Trigonal VZr3S7Se from first principles

This crystal was derived from VSn3S7Se (P3m1; itself made from SnS2 by substitution) by replacing Sn by Zr.

rVV10: plane-wave DFT (our DFT code), gave the structure
HSE06: hybrid DFT (VASP), at the rVV10 geometry
HSE12s: hybrid DFT (VASP), at the rVV10 geometry

Computing times, on virtual CPUs of a shared Intel Xeon server
Method | k-points | One run
rVV10 (our DFT code) | 10×10×2 | 66 s on 12 CPUs
TM (VASP) | 10×10×2 | not given
HSE12s (VASP) | 6×6×1 | not given
HSE06 (VASP) | 6×6×1 | not given
PBEsol+DMFT (w2dynamics) | 10×10×2 | not given
One run is the wall time to compute the 12-atom cell from scratch, at fixed geometry with those k-points, plus any analysis of its bands, orbitals and charges, which differs between methods. DMFT's k-points and times are for primitive cells, which can have fewer atoms, and one run covers its bands and all the iterations of its loop.

A machine-learned potential finds that this structure, once disturbed, distorts and gains at least 13 meV per atom. The formation energy's elemental references include the S8 molecule. HSE12s is a refit of the screened hybrid HSE06, with more exact exchange of half the range. Bulk VZr3S7Se was computed with parallel spins. At its relaxed geometry under rVV10, the lower of two antiparallel starts ends within 15 meV per magnetic atom, so the true order is left open. The geometry comes from the rVV10 functional, which tends to make lattice constants too large, by up to about 3%.

The crystal is trigonal (P3m1). Its primitive cell in POSCAR format:
VZr3S7Se
1.0
1.8201 -3.1526 0
1.8201 3.1526 0
0 0 23.2004
S V Se Zr
7 1 1 3
Direct
0.3333 0.6667 0.0685
0.6667 0.3333 0.1934
0.3333 0.6667 0.3217
0.6667 0.3333 0.4438
0.3333 0.6667 0.5548
0.6667 0.3333 0.6768
0.3333 0.6667 0.8052
0 0 0.4993
0.6667 0.3333 0.9321
0 0 0.0057
0 0 0.2577
0 0 0.7409

V has 6 S at 2.46 Å.

Method | Band gap (eV) | Formation energy (eV/atom) | Spin moment per atom (μB) | Volume per atom (Å³)
rVV10 | 0.00 | −1.422 | 0.09 | 22.19
HSE06 | 0.23 | n/a | 0.08 | n/a
HSE12s | 0.50 | n/a | 0.08 | n/a

It has no band gap in rVV10. Dynamical mean-field theory (PBEsol+DMFT in w2dynamics; U = 4.9 eV and J = 0.64 eV on V d; a static U of 3 eV on S p and 3 eV on Se p) describes the paramagnet at 600 K. Such results depend on U and J, and some true Mott insulators stay metals. The paramagnet is a metal whose quasiparticles are damped, so its mass enhancement is rough. It has a mass enhancement of 2.1 and unscreened d moments of up to 1.2 μB.